Relaxed structures: CS2

Hydrostatic pressure was applied to CS2. The atoms and the lattice relaxed at each pressure.

CS2 (R-3c), relaxed in LDA (VASP):
{"group": "R-3c", "cell": {"a": 11.315, "c": 14.43}, "sites": [["C", "6b", 0, 0, 0], ["C", "18e", 0, 0.2509, 0.25], ["S", "12c", 0, 0, 0.1071], ["S", "36f", 0.0112, 0.4882, 0.8718]]}

CS2 (R-3c), at 2 GPa, relaxed in r2SCAN+D3(BJ) (our DFT code):
{"group": "R-3c", "cell": {"a": 11.311, "c": 14.242}, "sites": [["C", "6b", 0, 0, 0], ["C", "18e", 0, 0.2504, 0.25], ["S", "12c", 0, 0, 0.1086], ["S", "36f", 0.0112, 0.4891, 0.8726]]}

CS2 (R-3c), at 2 GPa, relaxed in rVV10 (our DFT code):
{"group": "R-3c", "cell": {"a": 11.267, "c": 14.233}, "sites": [["C", "6b", 0, 0, 0], ["C", "18e", 0, 0.2497, 0.25], ["S", "12c", 0, 0, 0.1095], ["S", "36f", 0.0114, 0.4909, 0.872]]}

CS2 (R-3c), at 2 GPa, relaxed in HSE06+D3(BJ) (our DFT code):
{"group": "R-3c", "cell": {"a": 11.267, "c": 14.213}, "sites": [["C", "6b", 0, 0, 0], ["C", "18e", 0, 0.2497, 0.25], ["S", "12c", 0, 0, 0.1085], ["S", "36f", 0.0119, 0.4899, 0.8725]]}

CS2 (R-3c), at 2 GPa, relaxed in LDA (CP2K):
{"group": "R-3c", "cell": {"a": 10.898, "c": 13.805}, "sites": [["C", "6b", 0, 0, 0], ["C", "18e", 0, 0.2497, 0.25], ["S", "12c", 0, 0, 0.1121], ["S", "36f", 0.0098, 0.4933, 0.8711]]}

CS2 (R-3c), at 4 GPa, relaxed in r2SCAN+D3(BJ) (our DFT code):
{"group": "R-3c", "cell": {"a": 10.996, "c": 13.783}, "sites": [["C", "6b", 0, 0, 0], ["C", "18e", 0, 0.2502, 0.25], ["S", "12c", 0, 0, 0.112], ["S", "36f", 0.0095, 0.4919, 0.872]]}

CS2 (R-3c), at 4 GPa, relaxed in rVV10 (our DFT code):
{"group": "R-3c", "cell": {"a": 10.979, "c": 13.807}, "sites": [["C", "6b", 0, 0, 0], ["C", "18e", 0, 0.2496, 0.25], ["S", "12c", 0, 0, 0.1127], ["S", "36f", 0.0097, 0.4935, 0.8715]]}

CS2 (R-3c), at 4 GPa, relaxed in HSE06+D3(BJ) (our DFT code):
{"group": "R-3c", "cell": {"a": 10.942, "c": 13.739}, "sites": [["C", "6b", 0, 0, 0], ["C", "18e", 0, 0.2497, 0.25], ["S", "12c", 0, 0, 0.1121], ["S", "36f", 0.0099, 0.4925, 0.8719]]}

CS2 (R-3c), at 4 GPa, relaxed in LDA (CP2K):
{"group": "R-3c", "cell": {"a": 10.65, "c": 13.409}, "sites": [["C", "6b", 0, 0, 0], ["C", "18e", 0, 0.2497, 0.25], ["S", "12c", 0, 0, 0.1152], ["S", "36f", 0.0083, 0.4957, 0.8707]]}

CS2 (R-3c), at 8 GPa, relaxed in r2SCAN+D3(BJ) (our DFT code):
{"group": "R-3c", "cell": {"a": 10.603, "c": 13.222}, "sites": [["C", "6b", 0, 0, 0], ["C", "18e", 0, 0.2501, 0.25], ["S", "12c", 0, 0, 0.1165], ["S", "36f", 0.0074, 0.4955, 0.8711]]}

CS2 (R-3c), at 8 GPa, relaxed in rVV10 (our DFT code):
{"group": "R-3c", "cell": {"a": 10.622, "c": 13.261}, "sites": [["C", "6b", 0, 0, 0], ["C", "18e", 0, 0.25, 0.25], ["S", "12c", 0, 0, 0.1171], ["S", "36f", 0.0075, 0.4966, 0.8707]]}

CS2 (R-3c), at 8 GPa, relaxed in LDA (VASP):
{"group": "R-3c", "cell": {"a": 10.297, "c": 12.816}, "sites": [["C", "6b", 0, 0, 0], ["C", "18e", 0, 0.2507, 0.25], ["S", "12c", 0, 0, 0.1201], ["S", "36f", 0.0057, 0.4987, 0.8701]]}

CS2 (R-3c), at 8 GPa, relaxed in HSE06+D3(BJ) (our DFT code):
{"group": "R-3c", "cell": {"a": 10.527, "c": 13.14}, "sites": [["C", "6b", 0, 0, 0], ["C", "18e", 0, 0.2499, 0.25], ["S", "12c", 0, 0, 0.1168], ["S", "36f", 0.0072, 0.496, 0.8711]]}
